Relaxed structures: Sc3AlC

In Sc3AlC, every C atom was replaced by Si or Ge. Each began in the structure of Sc3AlC, and the atoms and the lattice relaxed within its symmetry.

Sc3AlC (Pm-3m), relaxed in PBE (GPAW):
{"group": "Pm-3m", "cell": {"a": 4.505}, "sites": [["Al", "1a", 0, 0, 0], ["C", "1b", 0.5, 0.5, 0.5], ["Sc", "3c", 0, 0.5, 0.5]]}

Sc3AlC (Pm-3m), relaxed in LDA (VASP):
{"group": "Pm-3m", "cell": {"a": 4.431}, "sites": [["Al", "1a", 0, 0, 0], ["C", "1b", 0.5, 0.5, 0.5], ["Sc", "3c", 0, 0.5, 0.5]]}

Sc3AlSi (Pm-3m), unstable to distortion according to a learned potential, relaxed in LDA (VASP):
{"group": "Pm-3m", "cell": {"a": 4.879}, "sites": [["Al", "1a", 0, 0, 0], ["Sc", "3c", 0, 0.5, 0.5], ["Si", "1b", 0.5, 0.5, 0.5]]}

Sc3AlSi (Pm-3m), unstable to distortion according to a learned potential, relaxed in r2SCAN (VASP):
{"group": "Pm-3m", "cell": {"a": 4.971}, "sites": [["Al", "1a", 0, 0, 0], ["Sc", "3c", 0, 0.5, 0.5], ["Si", "1b", 0.5, 0.5, 0.5]]}

Sc3AlGe (Pm-3m), unstable to distortion according to a learned potential, relaxed in LDA (VASP):
{"group": "Pm-3m", "cell": {"a": 4.916}, "sites": [["Al", "1a", 0, 0, 0], ["Ge", "1b", 0.5, 0.5, 0.5], ["Sc", "3c", 0, 0.5, 0.5]]}

Sc3AlGe (Pm-3m), unstable to distortion according to a learned potential, relaxed in r2SCAN (VASP):
{"group": "Pm-3m", "cell": {"a": 5.008}, "sites": [["Al", "1a", 0, 0, 0], ["Ge", "1b", 0.5, 0.5, 0.5], ["Sc", "3c", 0, 0.5, 0.5]]}
